Monoclinic Cr2Rh2CoNi from first principles

This crystal was built from CrIrNi (P21/m) by making a 1 + 1 superlattice of Ni and Co (010) planes (on the ordered crystal's own axes), then replacing Ir by Rh.

How was it computed?
r2SCAN: meta-GGA DFT (VASP), gave the structure
PBEsol: plane-wave DFT (VASP), relaxed for itself
PET-OMat-S: machine-learned potential, relaxed for itself
vdW-DF2: plane-wave DFT (VASP), relaxed for itself

Computing times, on virtual CPUs of a shared Intel Xeon server
Method | k-points | One run
r2SCAN (VASP) | 10×11×10 | not given
PBEsol (VASP) | 10×11×10 | not given
vdW-DF2 (VASP) | 10×11×10 | not given
MS2 (GPAW) | 10×11×10 | 19 min on 8 CPUs
PET-OMat-S | n/a | under 1 s on 1 CPU
One run is the wall time to compute the 6-atom cell from scratch, at fixed geometry with those k-points, plus any analysis of its bands, orbitals and charges, which differs between methods.

The properties listed below are for a state with no moment on Co, Cr or Ni. Optical values are for the mean permittivity over polarisations, from direct transitions, broadened by 0.1 eV or more, and lack excitons, local fields and phonons. They have a k-mesh of their own (16×18×16), which can leave them a few per cent off. Free electrons have Gaussian fillings of 0.2 eV here, and an assumed damping of 0.1 eV. In tests on known metals, the reflectance of orange or red light was typically 5 points off, but up to 30 in coloured ones such as copper and gold. In tests on known crystals, the index and extinction at 193 nm were typically 0.1 off, and at times 0.6. vdW-DF2 is the second nonlocal van der Waals functional, made for molecules. A review of the runs doubts the formation energy from r2SCAN (VASP), as a missing or small moment may come from starting with too little spin, or none.

Where are the atoms?
The crystal is monoclinic (Pm). Its primitive cell in POSCAR format:
Cr2Rh2CoNi
1.0
0 0 4.0721
4.41 0.0144 0
-2.1904 3.9124 0
Cr Co Ni Rh
2 1 1 2
Direct
0.75 0.8381 0.8423
0.25 0.1639 0.1589
0.75 0.5003 0.152
0.25 0.5 0.8471
0.75 0.1857 0.5077
0.25 0.812 0.492

What is known of its stability?
At 0 K, PET-OMat-S finds no imaginary vibration in a supercell of 48 atoms. In r2SCAN it is unstable against its elements.

What does the calculation predict?
Property | r2SCAN | PBEsol | PET-OMat-S | vdW-DF2
Formation energy (eV/atom) | 0.133 | −0.051 | −0.036 | n/a
Volume per atom (Å³) | 11.73 | 11.59 | 12.10 | 12.91
Reflectance at 589 nm (%) | 72.9 | 73.3 | n/a | n/a
Refractive index at 589 nm | 4.20 | 4.11 | n/a | n/a
Extinction coefficient at 193 nm | 2.38 | 2.36 | n/a | n/a
Bulk modulus (GPa) | n/a | n/a | 203 | n/a

It has no band gap in r2SCAN, and the states at the Fermi level are mainly Cr d, Co d and Rh d.